Relaxed structures: BaZnAsF

A uniaxial stress strained BaZnAsF along [100]. Positive strain is tensile. Indices refer to the conventional cell of the ordered crystal (P4/nmm). The atoms and the rest of the lattice relaxed, so that the only stress is the imposed one.

BaZnAsF (P4/nmm), -0.8% uniaxial strain along [100], relaxed in r2SCAN:
{"group": "Pmmn", "origin": 2, "cell": {"a": 4.201, "b": 4.237, "c": 9.594}, "sites": [["As", "2b", 0.25, 0.75, 0.6545], ["Ba", "2b", 0.25, 0.75, 0.1636], ["F", "2a", 0.25, 0.25, 0.0007], ["Zn", "2a", 0.25, 0.25, 0.4998]]}

BaZnAsF (P4/nmm), -0.8% uniaxial strain along [100], relaxed in PBEsol:
{"group": "Pmmn", "origin": 2, "cell": {"a": 4.16, "b": 4.196, "c": 9.44}, "sites": [["As", "2b", 0.25, 0.75, 0.6577], ["Ba", "2b", 0.25, 0.75, 0.1646], ["F", "2a", 0.25, 0.25, 0.0007], ["Zn", "2a", 0.25, 0.25, 0.5]]}

BaZnAsF (P4/nmm), -1.6% uniaxial strain along [100], relaxed in r2SCAN:
{"group": "Pmmn", "origin": 2, "cell": {"a": 4.167, "b": 4.24, "c": 9.63}, "sites": [["As", "2b", 0.25, 0.75, 0.6544], ["Ba", "2b", 0.25, 0.75, 0.1638], ["F", "2a", 0.25, 0.25, 0.0015], ["Zn", "2a", 0.25, 0.25, 0.4998]]}

BaZnAsF (P4/nmm), -1.6% uniaxial strain along [100], relaxed in PBEsol:
{"group": "Pmmn", "origin": 2, "cell": {"a": 4.127, "b": 4.198, "c": 9.477}, "sites": [["As", "2b", 0.25, 0.75, 0.6576], ["Ba", "2b", 0.25, 0.75, 0.1648], ["F", "2a", 0.25, 0.25, 0.0015], ["Zn", "2a", 0.25, 0.25, 0.5]]}

BaZnAsF (P4/nmm), -2.4% uniaxial strain along [100], relaxed in r2SCAN:
{"group": "Pmmn", "origin": 2, "cell": {"a": 4.133, "b": 4.242, "c": 9.665}, "sites": [["As", "2b", 0.25, 0.75, 0.6543], ["Ba", "2b", 0.25, 0.75, 0.1639], ["F", "2a", 0.25, 0.25, 0.0023], ["Zn", "2a", 0.25, 0.25, 0.4998]]}

BaZnAsF (P4/nmm), -2.4% uniaxial strain along [100], relaxed in PBEsol:
{"group": "Pmmn", "origin": 2, "cell": {"a": 4.093, "b": 4.2, "c": 9.513}, "sites": [["As", "2b", 0.25, 0.75, 0.6575], ["Ba", "2b", 0.25, 0.75, 0.1649], ["F", "2a", 0.25, 0.25, 0.0023], ["Zn", "2a", 0.25, 0.25, 0.5001]]}

BaZnAsF (P4/nmm), -2.4% uniaxial strain along [100], other dimensions held, relaxed in r2SCAN:
{"group": "Pmmn", "origin": 2, "cell": {"a": 4.133, "b": 4.235, "c": 9.559}, "sites": [["As", "2b", 0.25, 0.75, 0.6554], ["Ba", "2b", 0.25, 0.75, 0.1645], ["F", "2a", 0.25, 0.25, 0.0022], ["Zn", "2a", 0.25, 0.25, 0.4998]]}

BaZnAsF (P4/nmm), -2.4% uniaxial strain along [100], other dimensions held, relaxed in PBEsol:
{"group": "Pmmn", "origin": 2, "cell": {"a": 4.093, "b": 4.194, "c": 9.403}, "sites": [["As", "2b", 0.25, 0.75, 0.6586], ["Ba", "2b", 0.25, 0.75, 0.1655], ["F", "2a", 0.25, 0.25, 0.0022], ["Zn", "2a", 0.25, 0.25, 0.5001]]}
